Monoclinic Al4Se3S from first principles

Al4Se3S was built from In4Se3S (Pm; itself made from InSe by substitution) by replacing In by Al.

PBE+D3(BJ): plane-wave DFT (Quantum ESPRESSO), gave the structure
PBE0@PBE: hybrid DFT (GPAW), at the PBE+D3(BJ) geometry

Computing times, on virtual CPUs of a shared server
Method | k-points | One run
PBE+D3(BJ) (Quantum ESPRESSO) | 4×6×3 | 2 min on 2 CPUs
PBE0@PBE (GPAW) | 2×4×2 | not given
One run is the wall time to compute the 8-atom cell from scratch, at fixed geometry with those k-points, plus any analysis of its bands, orbitals and charges, which differs between methods.

The formation energy's elemental references include the S8 molecule.

data_Al4Se3S
_symmetry_space_group_name_H-M 'Pm'
_symmetry_Int_Tables_number 6
_cell_length_a 6.379
_cell_length_b 3.688
_cell_length_c 8.351
_cell_angle_alpha 90
_cell_angle_beta 104.71
_cell_angle_gamma 90
loop_
_atom_site_label
_atom_site_fract_x
_atom_site_fract_y
_atom_site_fract_z
S1 0.6269 0 0.8799
Se1 0.8226 0 0.4726
Se2 0.1206 0.5 0.8616
Se3 0.3245 0.5 0.4707
Al1 0.1067 0 0.3248
Al2 0.9966 0 0.0079
Al3 0.6092 0.5 0.3229
Al4 0.5083 0.5 0.0058

Band gap (eV): PBE+D3(BJ) gives 1.20, PBE0@PBE gives 2.53
Formation energy (eV/atom): PBE+D3(BJ) gives −0.716
Volume per atom (Å³): PBE+D3(BJ) gives 23.76
Highest TO phonon at Γ (cm⁻¹): PBE+D3(BJ) gives 470

In PBE+D3(BJ) the gap is nearly direct.

At 0 K, PBE+D3(BJ) finds no imaginary vibration at the zone centre.